Relaxed structures: SrAgCu2Sb2

Films of SrAgCu2Sb2 with (10-10) faces were cut to different thicknesses. Each has the bulk's composition, and bare surfaces. Indices refer to the conventional cell of the ordered crystal (P-3m1). The in-plane lattice was held at the bulk's, and all atoms relaxed.

SrAgCu2Sb2 (P-3m1), relaxed in PBEsol:
{"group": "P-3m1", "cell": {"a": 4.375, "c": 7.718}, "sites": [["Ag", "1b", 0, 0, 0.5], ["Cu", "2d", "1/3", "2/3", 0.368], ["Sb", "2d", "1/3", "2/3", 0.7292], ["Sr", "1a", 0, 0, 0]]}

The (10-10) surface of SrAgCu2Sb2 (P-3m1), 3.8 Å film, relaxed in r2SCAN:
6
Lattice="4.4127 0 0 0 7.8829 0 0 0 15.5262" pbc="T T F"
Sb 0 5.675 6.486
Cu 0 3.14 6.725
Sr 2.206 0 7.763
Ag 2.206 3.941 7.763
Cu 0 4.743 8.801
Sb 0 2.208 9.04

The (10-10) surface of SrAgCu2Sb2 (P-3m1), 3.8 Å film, relaxed in PBEsol:
6
Lattice="4.3754 0 0 0 7.7182 0 0 0 15.5262" pbc="T T F"
Sb 0 5.545 6.459
Cu 0 3.024 6.732
Sr 2.188 0 7.763
Ag 2.188 3.859 7.763
Cu 0 4.694 8.794
Sb 0 2.174 9.067

The (10-10) surface of SrAgCu2Sb2 (P-3m1), 7.6 Å film, relaxed in r2SCAN:
12
Lattice="4.4127 0 0 0 7.8829 0 0 0 19.3154" pbc="T T F"
Sb 0 5.613 6.062
Cu 0 3.394 7.154
Sr 2.206 0.079 7.433
Ag 2.206 4.74 7.63
Sb 0 1.899 9.1
Cu 0 4.74 9.33
Cu 2.206 3.142 9.986
Sb 2.206 5.984 10.215
Ag 0 3.143 11.686
Sr 0 7.803 11.882
Cu 2.206 4.489 12.161
Sb 2.206 2.27 13.253

The (10-10) surface of SrAgCu2Sb2 (P-3m1), 7.6 Å film, relaxed in PBEsol:
12
Lattice="4.3754 0 0 0 7.7182 0 0 0 19.3154" pbc="T T F"
Sb 0 5.436 6.143
Cu 0 3.187 7.17
Sr 2.188 0.103 7.396
Ag 2.188 4.547 7.654
Sb 0 1.8 9.179
Cu 0 4.644 9.286
Cu 2.188 3.074 10.029
Sb 2.188 5.919 10.137
Ag 0 3.171 11.662
Sr 0 7.615 11.92
Cu 2.188 4.531 12.146
Sb 2.188 2.282 13.173

The (10-10) surface of SrAgCu2Sb2 (P-3m1), 11.4 Å film, relaxed in r2SCAN:
18
Lattice="4.4127 0 0 0 7.8829 0 0 0 23.1047" pbc="T T F"
Sb 0 5.762 6.136
Cu 0 3.48 7.107
Sr 2.206 0.112 7.603
Ag 2.206 4.708 7.62
Cu 0 5.575 8.857
Sb 0 2.053 9.079
Cu 2.206 3.023 10.183
Sb 2.206 5.764 10.299
Sr 0 0 11.552
Ag 0 3.941 11.552
Sb 2.206 2.119 12.806
Cu 2.206 4.86 12.922
Sb 0 5.829 14.026
Cu 0 2.308 14.248
Ag 2.206 3.175 15.485
Sr 2.206 7.771 15.502
Cu 0 4.403 15.998
Sb 0 2.121 16.969

The (10-10) surface of SrAgCu2Sb2 (P-3m1), 11.4 Å film, relaxed in PBEsol:
18
Lattice="4.3754 0 0 0 7.7182 0 0 0 23.1047" pbc="T T F"
Sb 0 5.503 6.258
Cu 0 3.163 6.974
Sr 2.188 7.673 7.629
Ag 2.188 4.354 7.695
Sb 0 1.924 9.048
Cu 0 5.092 8.99
Cu 2.188 2.88 10.131
Sb 2.188 5.597 10.359
Sr 0 0 11.552
Ag 0 3.859 11.552
Sb 2.188 2.121 12.745
Cu 2.188 4.838 12.973
Cu 0 2.627 14.115
Sb 0 5.795 14.057
Ag 2.188 3.364 15.41
Sr 2.188 0.045 15.475
Cu 0 4.556 16.131
Sb 0 2.216 16.847

The (10-10) surface of SrAgCu2Sb2 (P-3m1), 15.2 Å film, relaxed in r2SCAN:
24
Lattice="4.4127 0 0 0 7.8829 0 0 0 26.8939" pbc="T T F"
Sb 0 5.679 6.186
Cu 0 3.373 7.079
Sr 2.206 0.025 7.579
Ag 2.206 4.581 7.651
Cu 0 5.471 8.89
Sb 0 1.957 9.055
Cu 2.206 2.944 10.121
Sb 2.206 5.749 10.309
Ag 0 3.948 11.414
Sr 0 7.861 11.597
Sb 2.206 2.177 12.773
Cu 2.206 4.908 12.874
Cu 0 2.975 14.02
Sb 0 5.706 14.121
Sr 2.206 0.022 15.297
Ag 2.206 3.935 15.48
Sb 0 2.134 16.585
Cu 0 4.938 16.773
Sb 2.206 5.926 17.839
Cu 2.206 2.412 18.004
Ag 0 3.302 19.242
Sr 0 7.858 19.315
Cu 2.206 4.51 19.815
Sb 2.206 2.203 20.708

The (10-10) surface of SrAgCu2Sb2 (P-3m1), 15.2 Å film, relaxed in PBEsol:
24
Lattice="4.3754 0 0 0 7.7182 0 0 0 26.8939" pbc="T T F"
Sb 0 5.495 6.259
Cu 0 3.17 7.066
Sr 2.188 7.7 7.616
Ag 2.188 4.369 7.704
Cu 0 5.22 8.953
Sb 0 1.88 9.115
Cu 2.188 2.898 10.125
Sb 2.188 5.633 10.33
Ag 0 3.88 11.465
Sr 0 7.662 11.637
Sb 2.188 2.136 12.738
Cu 2.188 4.858 12.879
Cu 0 2.86 14.015
Sb 0 5.583 14.156
Sr 2.188 0.057 15.257
Ag 2.188 3.839 15.429
Sb 0 2.085 16.564
Cu 0 4.82 16.769
Sb 2.188 5.838 17.779
Cu 2.188 2.499 17.941
Ag 0 3.349 19.19
Sr 0 0.018 19.278
Cu 2.188 4.548 19.828
Sb 2.188 2.224 20.635
